Crystal record: AgWO3 (Pm-3m)

AgWO3 was modelled from NaWO3 (Pm-3m) by replacing Na by Ag.

Method
PBEsol: plane-wave DFT (ABINIT), gave the structure
SevenNet-l3i5: machine-learned potential, relaxed for itself
LDA: plane-wave DFT (GPAW), relaxed for itself

Computing times, on virtual CPUs of a shared server
Method | k-points | One run
PBEsol (ABINIT) | 10×10×10 | 3 min on 8 CPUs
LDA (GPAW) | 10×10×10 | not given
r2SCAN (VASP) | 10×10×10 | not given
SevenNet-l3i5 | n/a | 1.5 s on 1 CPU
One run is the wall time to compute the 5-atom cell from scratch, at fixed geometry with those k-points, plus any analysis of its bands, orbitals and charges, which differs between methods.

A machine-learned potential finds that this structure, once disturbed, distorts and gains at least 28 meV per atom. The density of states is a broadened average over interpolated bands, and can be 20% or more from the value at the Fermi level itself.

Structure
data_AgWO3
_symmetry_space_group_name_H-M 'Pm-3m'
_symmetry_Int_Tables_number 221
_cell_length_a 3.885
_cell_length_b 3.885
_cell_length_c 3.885
_cell_angle_alpha 90
_cell_angle_beta 90
_cell_angle_gamma 90
loop_
_atom_site_label
_atom_site_fract_x
_atom_site_fract_y
_atom_site_fract_z
O1 0 0 0.5
Ag1 0.5 0.5 0.5
W1 0 0 0

Properties
Property | Method and value
Formation energy (eV/atom) | PBEsol gives −1.475, LDA gives −1.731
Volume per atom (Å³) | PBEsol gives 11.72, SevenNet-l3i5 gives 12.85, LDA gives 11.39
Bulk modulus (GPa) | SevenNet-l3i5 gives 155
Density of states at E_F (states/eV per atom) | PBEsol gives 0.22, LDA gives 0.21
Shear modulus (GPa) | SevenNet-l3i5 gives 21
Debye temperature from elasticity (K) | SevenNet-l3i5 gives 223
Highest phonon at Γ (cm⁻¹) | SevenNet-l3i5 gives 501

It has no band gap in PBEsol, and the states at the Fermi level are mainly W d. Local-orbital PBE in the program SIESTA disagrees on the Debye temperature from elasticity, giving 394 K.

Stability
At 0 K, local-orbital PBE in the program SIESTA finds no imaginary vibration at the zone centre, though SevenNet-l3i5 finds it unstable, with imaginary vibration in a supercell of 40 atoms (down to 610i cm⁻¹).